Relaxed structures: Zn2InGaO5

In Zn2InGaO5, every Zn atom was replaced by Mg, Cu or Cd. Each began in the structure of Zn2InGaO5, and the atoms and the lattice relaxed within its symmetry.

Cd2InGaO5 (P63/mmc), held on the lattice of Zn2InGaO5, relaxed in PBE (VASP):
{"group": "P6_3/mmc", "cell": {"a": 3.351, "c": 22.712}, "sites": [["Cd", "4f", "1/3", "2/3", 0.6335], ["Ga", "2b", 0, 0, 0.25], ["In", "2a", 0, 0, 0], ["O", "2d", "1/3", "2/3", 0.75], ["O", "4e", 0, 0, 0.1678], ["O", "4f", "1/3", "2/3", 0.5419]]}
